Relaxed structures: BaSr3Zn4In4

In BaSr3Zn4In4, every Zn atom was replaced by Ga, Ag, Cd or Hg. Each began in the structure of BaSr3Zn4In4, and the atoms and the lattice relaxed within its symmetry.

BaSr3Zn4In4 (Pm), relaxed in BEEF-vdW (VASP):
{"group": "Pm", "cell": {"a": 8.141, "b": 4.956, "c": 8.62, "beta": 91.65}, "sites": [["Ba", "1b", 0.2461, 0.5, 0.5481], ["In", "1a", 0.4428, 0, 0.3255], ["In", "1a", 0.5672, 0, 0.6733], ["In", "1b", 0.0568, 0.5, 0.167], ["In", "1b", 0.933, 0.5, 0.8295], ["Sr", "1a", 0.2548, 0, 0.9599], ["Sr", "1a", 0.7459, 0, 0.0443], ["Sr", "1b", 0.7544, 0.5, 0.4552], ["Zn", "1a", 0.0427, 0, 0.3394], ["Zn", "1a", 0.9472, 0, 0.6561], ["Zn", "1b", 0.4574, 0.5, 0.1527], ["Zn", "1b", 0.5515, 0.5, 0.849]]}

BaSr3Zn4In4 (Pm), relaxed in r2SCAN+SOC (our DFT code):
{"group": "Pm", "cell": {"a": 8.067, "b": 4.859, "c": 8.37, "beta": 91.42}, "sites": [["Ba", "1b", 0.2468, 0.5, 0.5523], ["In", "1a", 0.4409, 0, 0.3253], ["In", "1a", 0.5699, 0, 0.6731], ["In", "1b", 0.0594, 0.5, 0.1667], ["In", "1b", 0.9295, 0.5, 0.8295], ["Sr", "1a", 0.2544, 0, 0.9582], ["Sr", "1a", 0.7468, 0, 0.0463], ["Sr", "1b", 0.7539, 0.5, 0.4521], ["Zn", "1a", 0.0499, 0, 0.3384], ["Zn", "1a", 0.9402, 0, 0.6559], ["Zn", "1b", 0.4512, 0.5, 0.1526], ["Zn", "1b", 0.5571, 0.5, 0.8496]]}

BaSr3Zn4In4 (Pm), relaxed in HSE06 (our DFT code):
{"group": "Pm", "cell": {"a": 8.097, "b": 4.911, "c": 8.448, "beta": 91.61}, "sites": [["Ba", "1b", 0.2458, 0.5, 0.5491], ["In", "1a", 0.4428, 0, 0.3277], ["In", "1a", 0.5669, 0, 0.6716], ["In", "1b", 0.0551, 0.5, 0.1653], ["In", "1b", 0.9338, 0.5, 0.8304], ["Sr", "1a", 0.2551, 0, 0.9605], ["Sr", "1a", 0.7459, 0, 0.0443], ["Sr", "1b", 0.7543, 0.5, 0.4545], ["Zn", "1a", 0.0505, 0, 0.3366], ["Zn", "1a", 0.9417, 0, 0.6577], ["Zn", "1b", 0.4526, 0.5, 0.1559], ["Zn", "1b", 0.5552, 0.5, 0.8465]]}

BaSr3Ga4In4 (Pm), relaxed in PBEsol (our DFT code):
{"group": "Pm", "cell": {"a": 7.982, "b": 4.879, "c": 8.139, "beta": 90.04}, "sites": [["Ba", "1b", 0.2491, 0.5, 0.5543], ["Ga", "1a", 0.0557, 0, 0.3452], ["Ga", "1a", 0.9405, 0, 0.6522], ["Ga", "1b", 0.4425, 0.5, 0.1495], ["Ga", "1b", 0.562, 0.5, 0.8493], ["In", "1a", 0.4316, 0, 0.3286], ["In", "1a", 0.5733, 0, 0.6701], ["In", "1b", 0.0699, 0.5, 0.1658], ["In", "1b", 0.9235, 0.5, 0.8315], ["Sr", "1a", 0.2517, 0, 0.9545], ["Sr", "1a", 0.749, 0, 0.0495], ["Sr", "1b", 0.7511, 0.5, 0.4495]]}

BaSr3Ga4In4 (Pm), relaxed in HSE06 (our DFT code):
{"group": "Pm", "cell": {"a": 8.104, "b": 4.946, "c": 8.241, "beta": 90.03}, "sites": [["Ba", "1b", 0.7511, 0.5, 0.5539], ["Ga", "1a", 0.0623, 0, 0.6515], ["Ga", "1a", 0.9412, 0, 0.346], ["Ga", "1b", 0.4359, 0.5, 0.8496], ["Ga", "1b", 0.5598, 0.5, 0.1487], ["In", "1a", 0.4256, 0, 0.6692], ["In", "1a", 0.57, 0, 0.3292], ["In", "1b", 0.0774, 0.5, 0.8321], ["In", "1b", 0.9288, 0.5, 0.1652], ["Sr", "1a", 0.2515, 0, 0.0486], ["Sr", "1a", 0.7481, 0, 0.9554], ["Sr", "1b", 0.2484, 0.5, 0.4505]]}

BaSr3Ag4In4 (Pm), relaxed in PBEsol (our DFT code):
{"group": "Pm", "cell": {"a": 7.9, "b": 4.927, "c": 8.399, "beta": 95.17}, "sites": [["Ag", "1a", 0.0561, 0, 0.3374], ["Ag", "1a", 0.938, 0, 0.6546], ["Ag", "1b", 0.4391, 0.5, 0.1578], ["Ag", "1b", 0.5617, 0.5, 0.8517], ["Ba", "1b", 0.2519, 0.5, 0.5591], ["In", "1a", 0.4347, 0, 0.3253], ["In", "1a", 0.5754, 0, 0.6765], ["In", "1b", 0.0675, 0.5, 0.1671], ["In", "1b", 0.9231, 0.5, 0.8257], ["Sr", "1a", 0.2502, 0, 0.9471], ["Sr", "1a", 0.746, 0, 0.0584], ["Sr", "1b", 0.7562, 0.5, 0.4393]]}

BaSr3Ag4In4 (Pm), relaxed in HSE06 (our DFT code):
{"group": "Pm", "cell": {"a": 8.221, "b": 5.084, "c": 8.374, "beta": 93.3}, "sites": [["Ag", "1a", 0.0599, 0, 0.3266], ["Ag", "1a", 0.9283, 0, 0.6675], ["Ag", "1b", 0.4373, 0.5, 0.1655], ["Ag", "1b", 0.5694, 0.5, 0.8398], ["Ba", "1b", 0.2465, 0.5, 0.554], ["In", "1a", 0.4465, 0, 0.3297], ["In", "1a", 0.5634, 0, 0.6713], ["In", "1b", 0.0596, 0.5, 0.1638], ["In", "1b", 0.932, 0.5, 0.831], ["Sr", "1a", 0.2544, 0, 0.9541], ["Sr", "1a", 0.7461, 0, 0.0514], ["Sr", "1b", 0.7566, 0.5, 0.4452]]}

BaSr3Cd4In4 (Pm), relaxed in PBEsol (our DFT code):
{"group": "Pm", "cell": {"a": 8.068, "b": 5.029, "c": 8.55, "beta": 90.82}, "sites": [["Ba", "1b", 0.247, 0.5, 0.5455], ["Cd", "1a", 0.0498, 0, 0.3333], ["Cd", "1a", 0.9415, 0, 0.6644], ["Cd", "1b", 0.4501, 0.5, 0.1613], ["Cd", "1b", 0.5581, 0.5, 0.838], ["In", "1a", 0.4477, 0, 0.3325], ["In", "1a", 0.5571, 0, 0.6646], ["In", "1b", 0.0525, 0.5, 0.1619], ["In", "1b", 0.9423, 0.5, 0.8375], ["Sr", "1a", 0.2535, 0, 0.9624], ["Sr", "1a", 0.7468, 0, 0.0406], ["Sr", "1b", 0.7537, 0.5, 0.4581]]}

BaSr3Cd4In4 (Pm), relaxed in HSE06 (our DFT code):
{"group": "Pm", "cell": {"a": 8.23, "b": 5.11, "c": 8.725, "beta": 90.73}, "sites": [["Ba", "1b", 0.247, 0.5, 0.5426], ["Cd", "1a", 0.0485, 0, 0.3316], ["Cd", "1a", 0.9419, 0, 0.6661], ["Cd", "1b", 0.453, 0.5, 0.1628], ["Cd", "1b", 0.5571, 0.5, 0.8361], ["In", "1a", 0.4513, 0, 0.3331], ["In", "1a", 0.5545, 0, 0.6638], ["In", "1b", 0.0473, 0.5, 0.1611], ["In", "1b", 0.9459, 0.5, 0.8384], ["Sr", "1a", 0.2533, 0, 0.9654], ["Sr", "1a", 0.7469, 0, 0.0383], ["Sr", "1b", 0.7533, 0.5, 0.4607]]}

BaSr3Hg4In4 (Pm), relaxed in PBEsol (our DFT code):
{"group": "Pm", "cell": {"a": 8.001, "b": 4.969, "c": 8.62, "beta": 91.8}, "sites": [["Ba", "1b", 0.2422, 0.5, 0.5461], ["Hg", "1a", 0.0435, 0, 0.3299], ["Hg", "1a", 0.9466, 0, 0.6669], ["Hg", "1b", 0.4556, 0.5, 0.1644], ["Hg", "1b", 0.5515, 0.5, 0.837], ["In", "1a", 0.4432, 0, 0.3339], ["In", "1a", 0.5625, 0, 0.6641], ["In", "1b", 0.0571, 0.5, 0.1602], ["In", "1b", 0.9383, 0.5, 0.8379], ["Sr", "1a", 0.2585, 0, 0.9604], ["Sr", "1a", 0.7419, 0, 0.0423], ["Sr", "1b", 0.7591, 0.5, 0.4567]]}

BaSr3Hg4In4 (Pm), relaxed in BEEF-vdW (VASP):
{"group": "Pm", "cell": {"a": 8.244, "b": 5.172, "c": 8.983, "beta": 91.64}, "sites": [["Ba", "1b", 0.2423, 0.5, 0.539], ["Hg", "1a", 0.0368, 0, 0.3282], ["Hg", "1a", 0.9518, 0, 0.6693], ["Hg", "1b", 0.4635, 0.5, 0.1667], ["Hg", "1b", 0.5452, 0.5, 0.8345], ["In", "1a", 0.4517, 0, 0.3352], ["In", "1a", 0.5557, 0, 0.663], ["In", "1b", 0.049, 0.5, 0.159], ["In", "1b", 0.9456, 0.5, 0.8392], ["Sr", "1a", 0.2577, 0, 0.9667], ["Sr", "1a", 0.7426, 0, 0.0367], ["Sr", "1b", 0.7582, 0.5, 0.4627]]}

BaSr3Hg4In4 (Pm), relaxed in r2SCAN+SOC (our DFT code):
{"group": "Pm", "cell": {"a": 8.113, "b": 4.995, "c": 8.694, "beta": 91.83}, "sites": [["Ba", "1b", 0.2416, 0.5, 0.5457], ["Hg", "1a", 0.042, 0, 0.3279], ["Hg", "1a", 0.9453, 0, 0.6683], ["Hg", "1b", 0.4567, 0.5, 0.1652], ["Hg", "1b", 0.5521, 0.5, 0.8367], ["In", "1a", 0.4448, 0, 0.3336], ["In", "1a", 0.5635, 0, 0.6643], ["In", "1b", 0.0561, 0.5, 0.1597], ["In", "1b", 0.9376, 0.5, 0.8381], ["Sr", "1a", 0.2593, 0, 0.9618], ["Sr", "1a", 0.741, 0, 0.0416], ["Sr", "1b", 0.7599, 0.5, 0.4571]]}

BaSr3Hg4In4 (Pm), relaxed in HSE06 (our DFT code):
{"group": "Pm", "cell": {"a": 8.16, "b": 5.044, "c": 8.751, "beta": 91.65}, "sites": [["Ba", "1b", 0.2424, 0.5, 0.5433], ["Hg", "1a", 0.0432, 0, 0.3284], ["Hg", "1a", 0.9464, 0, 0.6681], ["Hg", "1b", 0.4582, 0.5, 0.1655], ["Hg", "1b", 0.5505, 0.5, 0.8359], ["In", "1a", 0.4465, 0, 0.334], ["In", "1a", 0.5609, 0, 0.6641], ["In", "1b", 0.052, 0.5, 0.1599], ["In", "1b", 0.941, 0.5, 0.8378], ["Sr", "1a", 0.2583, 0, 0.9639], ["Sr", "1a", 0.7419, 0, 0.0397], ["Sr", "1b", 0.7587, 0.5, 0.4593]]}

BaSr3Hg4In4 (Pm), held on the lattice of BaSr3Zn4In4, relaxed in r2SCAN (our DFT code):
{"group": "Pm", "cell": {"a": 8.067, "b": 4.859, "c": 8.376, "beta": 91.44}, "sites": [["Ba", "1b", 0.2418, 0.5, 0.5519], ["Hg", "1a", 0.043, 0, 0.3296], ["Hg", "1a", 0.9442, 0, 0.6673], ["Hg", "1b", 0.4539, 0.5, 0.1646], ["Hg", "1b", 0.5543, 0.5, 0.8361], ["In", "1a", 0.4426, 0, 0.3351], ["In", "1a", 0.5644, 0, 0.662], ["In", "1b", 0.0607, 0.5, 0.159], ["In", "1b", 0.9351, 0.5, 0.8397], ["Sr", "1a", 0.259, 0, 0.9572], ["Sr", "1a", 0.7414, 0, 0.0451], ["Sr", "1b", 0.7597, 0.5, 0.4525]]}

BaSr3Hg4In4 (Pm), held on the lattice of BaSr3Zn4In4, relaxed in PBEsol (our DFT code):
{"group": "Pm", "cell": {"a": 7.937, "b": 4.814, "c": 8.25, "beta": 91.88}, "sites": [["Ba", "1b", 0.2422, 0.5, 0.5538], ["Hg", "1a", 0.0446, 0, 0.3311], ["Hg", "1a", 0.9449, 0, 0.6659], ["Hg", "1b", 0.4524, 0.5, 0.1639], ["Hg", "1b", 0.5548, 0.5, 0.8372], ["In", "1a", 0.4387, 0, 0.3351], ["In", "1a", 0.5658, 0, 0.6623], ["In", "1b", 0.0634, 0.5, 0.1597], ["In", "1b", 0.9338, 0.5, 0.8388], ["Sr", "1a", 0.2583, 0, 0.9543], ["Sr", "1a", 0.7417, 0, 0.0474], ["Sr", "1b", 0.7594, 0.5, 0.4504]]}

BaSr3Hg4In4 (Pm), held on the lattice of BaSr3Zn4In4, relaxed in HSE06 (our DFT code):
{"group": "Pm", "cell": {"a": 8.097, "b": 4.91, "c": 8.45, "beta": 91.62}, "sites": [["Ba", "1b", 0.2425, 0.5, 0.5493], ["Hg", "1a", 0.0436, 0, 0.3299], ["Hg", "1a", 0.9452, 0, 0.667], ["Hg", "1b", 0.4548, 0.5, 0.1648], ["Hg", "1b", 0.5532, 0.5, 0.836], ["In", "1a", 0.4434, 0, 0.3347], ["In", "1a", 0.5631, 0, 0.6629], ["In", "1b", 0.0572, 0.5, 0.16], ["In", "1b", 0.9377, 0.5, 0.8382], ["Sr", "1a", 0.2584, 0, 0.9593], ["Sr", "1a", 0.7419, 0, 0.0433], ["Sr", "1b", 0.7589, 0.5, 0.4546]]}
